Relaxed structures: Sc6S5

One point defect at a time was put into Sc6S5: Sc vacancy (site 2 of 2); S interstitial. The perfect cell has 33 atoms. Its lattice was held, and the atoms relaxed.

A neutral Sc vacancy (site 2 of 2) in Sc6S5 (C2/m), 33-atom cell, relaxed in r2SCAN:
32
Lattice="1.0528 -5.4602 5.9577 1.0528 5.4602 5.9577 -8.4127 0 5.9656" pbc="T T T"
S -1.041 -1.813 2.981
S -1.015 1.822 2.956
Sc 0.031 -3.606 4.502
Sc -6.352 0.014 4.524
Sc -0.047 0.018 4.486
Sc 0.015 3.59 4.469
S -5.26 -1.811 5.965
S 1.045 -1.811 5.965
S -8.408 0.002 5.974
S -2.101 -0.003 5.961
S -2.101 3.639 5.96
Sc -1.002 -5.44 7.428
Sc -4.222 -3.597 7.443
Sc -1.061 -1.876 7.446
Sc -4.176 0.01 7.412
Sc -1.068 1.857 7.435
Sc -4.239 3.601 7.442
S -3.155 -1.814 8.943
S -3.161 1.811 8.94
Sc -2.074 -3.613 10.426
Sc -5.261 -1.849 10.44
Sc -5.245 1.871 10.441
Sc -2.074 3.596 10.444
Sc -2.139 -0.002 10.464
S -4.211 -3.634 11.926
S -4.204 0 11.923
S -7.358 1.807 11.918
S -1.046 1.812 11.921
Sc -6.261 -0.023 13.381
Sc -6.33 3.598 13.391
S -5.265 -1.826 14.896
S -5.26 1.804 14.9

A neutral Sc vacancy (site 2 of 2) in Sc6S5 (C2/m), 33-atom cell, relaxed in PBEsol:
32
Lattice="1.0451 -5.3955 5.8972 1.0451 5.3955 5.8972 -8.3168 0 5.8989" pbc="T T T"
S -1.027 -1.792 2.951
Sc 0.027 3.547 4.438
Sc 0.038 -3.555 4.459
Sc -0.054 0.016 4.452
S -5.198 -1.783 5.897
S 1.045 -1.801 5.92
S -8.3 0.021 5.92
S -2.074 -0.002 5.896
Sc -0.976 -5.378 7.345
Sc -4.112 0.011 7.322
Sc -4.181 -3.545 7.356
Sc -1.055 -1.859 7.364
Sc -1.059 1.847 7.352
Sc -4.192 3.552 7.36
S 0.059 -3.59 8.814
S -3.117 -1.792 8.848
S -3.118 1.79 8.845
Sc -2.037 -3.558 10.323
Sc -5.186 -1.845 10.34
Sc -5.174 1.863 10.332
Sc -2.039 3.544 10.34
Sc -5.247 -5.391 10.362
Sc -2.123 -0.001 10.364
S -4.172 -3.597 11.808
S -1.03 -1.793 11.793
S -4.154 0.001 11.796
S -7.27 1.781 11.791
S -1.028 1.786 11.799
Sc -6.174 -0.018 13.235
Sc -6.261 3.547 13.241
S -5.214 -1.823 14.723
S -5.194 1.787 14.742

A neutral S interstitial in Sc6S5 (C2/m), 33-atom cell, relaxed in r2SCAN:
{"group": "C2/m", "cell": {"a": 12.1, "b": 10.92, "c": 10.313, "beta": 115.32}, "sites": [["S", "2b", 0, 0.5, 0], ["S", "2d", 0, 0.5, 0.5], ["S", "4g", 0, 0.167, 0], ["S", "4h", 0, 0.1657, 0.5], ["S", "4i", 0.1651, 0, 0.3327], ["S", "8j", 0.1657, 0.3342, 0.3322], ["S", "8j", 0.1683, 0.3331, 0.8344], ["Sc", "4i", 0.0016, 0.5, 0.7547], ["Sc", "4i", 0.1651, 0, 0.0868], ["Sc", "4i", 0.1673, 0, 0.5793], ["Sc", "8j", 0.0006, 0.1691, 0.2501], ["Sc", "8j", 0.1638, 0.3313, 0.0806], ["Sc", "8j", 0.1684, 0.3318, 0.5849]]}

A neutral S interstitial in Sc6S5 (C2/m), 33-atom cell, relaxed in PBEsol:
{"group": "C2/m", "cell": {"a": 11.978, "b": 10.791, "c": 10.196, "beta": 115.3}, "sites": [["S", "2b", 0, 0.5, 0], ["S", "2d", 0, 0.5, 0.5], ["S", "4g", 0, 0.1664, 0], ["S", "4h", 0, 0.1657, 0.5], ["S", "4i", 0.1647, 0, 0.3325], ["S", "8j", 0.1662, 0.3346, 0.3321], ["S", "8j", 0.1684, 0.333, 0.8345], ["Sc", "4i", 0.0016, 0.5, 0.7544], ["Sc", "4i", 0.1652, 0, 0.0885], ["Sc", "4i", 0.1671, 0, 0.5774], ["Sc", "8j", 0.0018, 0.1705, 0.2509], ["Sc", "8j", 0.1628, 0.3301, 0.0799], ["Sc", "8j", 0.1682, 0.332, 0.5848]]}
